Relaxed structures: In3Ga2Sb5

In In3Ga2Sb5, every Sb atom was replaced by P, As or Bi. Each began in the structure of In3Ga2Sb5, and the atoms and the lattice relaxed within its symmetry.

In3Ga2Sb5 (P4/mmm), unstable to distortion according to a learned potential, relaxed in r2SCAN (VASP):
{"group": "P4/mmm", "cell": {"a": 3.756, "c": 18.536}, "sites": [["Ga", "2g", 0, 0, 0.1963], ["In", "1a", 0, 0, 0], ["In", "2g", 0, 0, 0.3977], ["Sb", "1d", 0.5, 0.5, 0.5], ["Sb", "2h", 0.5, 0.5, 0.1106], ["Sb", "2h", 0.5, 0.5, 0.2726]]}

In3Ga2As5 (P4/mmm), unstable to distortion according to a learned potential, relaxed in r2SCAN (VASP):
{"group": "P4/mmm", "cell": {"a": 3.678, "c": 17.219}, "sites": [["As", "1d", 0.5, 0.5, 0.5], ["As", "2h", 0.5, 0.5, 0.0846], ["As", "2h", 0.5, 0.5, 0.2235], ["Ga", "2g", 0, 0, 0.2553], ["In", "1a", 0, 0, 0], ["In", "2g", 0, 0, 0.4134]]}

In3Ga2Bi5 (P4/mmm), unstable to distortion according to a learned potential, relaxed in r2SCAN (VASP):
{"group": "P4/mmm", "cell": {"a": 3.797, "c": 19.433}, "sites": [["Bi", "1d", 0.5, 0.5, 0.5], ["Bi", "2h", 0.5, 0.5, 0.1103], ["Bi", "2h", 0.5, 0.5, 0.2798], ["Ga", "2g", 0, 0, 0.1956], ["In", "1a", 0, 0, 0], ["In", "2g", 0, 0, 0.3955]]}

In3Ga2As5 (P4/mmm), held on the lattice of In3Ga2Sb5, relaxed in PBEsol (VASP):
{"group": "P4/mmm", "cell": {"a": 3.636, "c": 18.671}, "sites": [["As", "1d", 0.5, 0.5, 0.5], ["As", "2h", 0.5, 0.5, 0.1161], ["As", "2h", 0.5, 0.5, 0.248], ["Ga", "2g", 0, 0, 0.1908], ["In", "1a", 0, 0, 0], ["In", "2g", 0, 0, 0.4067]]}
